Relaxed structures: TiWSi4

A uniaxial stress strained TiWSi4 along [100]. Positive strain is tensile. Indices refer to the conventional cell of the ordered crystal (Amm2). The atoms and the rest of the lattice relaxed, so that the only stress is the imposed one.

TiWSi4 (Amm2), -2% uniaxial strain along [100], relaxed in PBEsol (VASP):
{"group": "Amm2", "cell": {"a": 3.796, "b": 3.378, "c": 12.852}, "sites": [["Si", "2a", 0, 0, 0.4377], ["Si", "2a", 0, 0, 0.7573], ["Si", "2b", 0.5, 0, 0.2447], ["Si", "2b", 0.5, 0, 0.5615], ["Ti", "2a", 0, 0, 0.1017], ["W", "2b", 0.5, 0, 0.8971]]}

TiWSi4 (Amm2), -1% uniaxial strain along [100], relaxed in PBEsol (VASP):
{"group": "Amm2", "cell": {"a": 3.834, "b": 3.362, "c": 12.801}, "sites": [["Si", "2a", 0, 0, 0.2416], ["Si", "2a", 0, 0, 0.5629], ["Si", "2b", 0.5, 0, 0.4389], ["Si", "2b", 0.5, 0, 0.7554], ["Ti", "2a", 0, 0, 0.8988], ["W", "2b", 0.5, 0, 0.1025]]}

TiWSi4 (Amm2), +1% uniaxial strain along [100], relaxed in PBEsol (VASP):
{"group": "Amm2", "cell": {"a": 3.912, "b": 3.334, "c": 12.722}, "sites": [["Si", "2a", 0, 0, 0.2399], ["Si", "2a", 0, 0, 0.5635], ["Si", "2b", 0.5, 0, 0.4393], ["Si", "2b", 0.5, 0, 0.756], ["Ti", "2a", 0, 0, 0.8995], ["W", "2b", 0.5, 0, 0.1018]]}

TiWSi4 (Amm2), +2% uniaxial strain along [100], relaxed in PBEsol (VASP):
{"group": "Amm2", "cell": {"a": 3.951, "b": 3.319, "c": 12.692}, "sites": [["Si", "2a", 0, 0, 0.4363], ["Si", "2a", 0, 0, 0.761], ["Si", "2b", 0.5, 0, 0.2436], ["Si", "2b", 0.5, 0, 0.5605], ["Ti", "2a", 0, 0, 0.1002], ["W", "2b", 0.5, 0, 0.8984]]}

TiWSi4 (Amm2), +2% uniaxial strain along [100], other dimensions held, relaxed in PBEsol (VASP):
{"group": "Amm2", "cell": {"a": 3.951, "b": 3.348, "c": 12.756}, "sites": [["Si", "2a", 0, 0, 0.4365], ["Si", "2a", 0, 0, 0.7607], ["Si", "2b", 0.5, 0, 0.2443], ["Si", "2b", 0.5, 0, 0.5598], ["Ti", "2a", 0, 0, 0.1004], ["W", "2b", 0.5, 0, 0.8983]]}
